Relaxed structures: LiNbS2

One point defect at a time was put into LiNbS2: S vacancy; Nb vacancy. The perfect cell has 32 atoms. Its lattice was held, and the atoms relaxed.

A neutral S vacancy in LiNbS2 (P63/mmc), 32-atom cell, relaxed in PBEsol (VASP):
{"group": "P3m1", "cell": {"a": 6.658, "c": 12.795}, "sites": [["Li", "1b", "1/3", "2/3", 0.0013], ["Li", "1b", "1/3", "2/3", 0.4999], ["Li", "3d", 0.3307, 0.1654, 0.4987], ["Li", "3d", 0.3357, 0.1678, 0.0001], ["Nb", "1b", "1/3", "2/3", 0.2482], ["Nb", "1b", "1/3", "2/3", 0.7519], ["Nb", "3d", 0.3286, 0.1643, 0.2496], ["Nb", "3d", 0.3331, 0.1666, 0.751], ["S", "1a", 0, 0, 0.3699], ["S", "1c", "2/3", "1/3", 0.6286], ["S", "1c", "2/3", "1/3", 0.8732], ["S", "3d", 0.0005, 0.5002, 0.1266], ["S", "3d", 0.1658, 0.3315, 0.8739], ["S", "3d", 0.167, 0.334, 0.629], ["S", "3d", 0.5017, 0.0034, 0.3707]]}

A neutral Nb vacancy in LiNbS2 (P63/mmc), 32-atom cell, spin-polarized, relaxed in PBEsol (VASP):
{"group": "P-6m2", "cell": {"a": 6.658, "c": 12.795}, "sites": [["Li", "2g", 0, 0, 0.2442], ["Li", "6n", 0.0128, 0.5064, 0.2492], ["Nb", "1b", 0, 0, 0.5], ["Nb", "3j", 0.0183, 0.5092, 0], ["Nb", "3k", 0.5004, 0.0008, 0.5], ["S", "2h", "1/3", "2/3", 0.379], ["S", "2i", "2/3", "1/3", 0.1172], ["S", "6n", 0.1673, 0.3345, 0.1226], ["S", "6n", 0.3331, 0.1666, 0.3776]]}
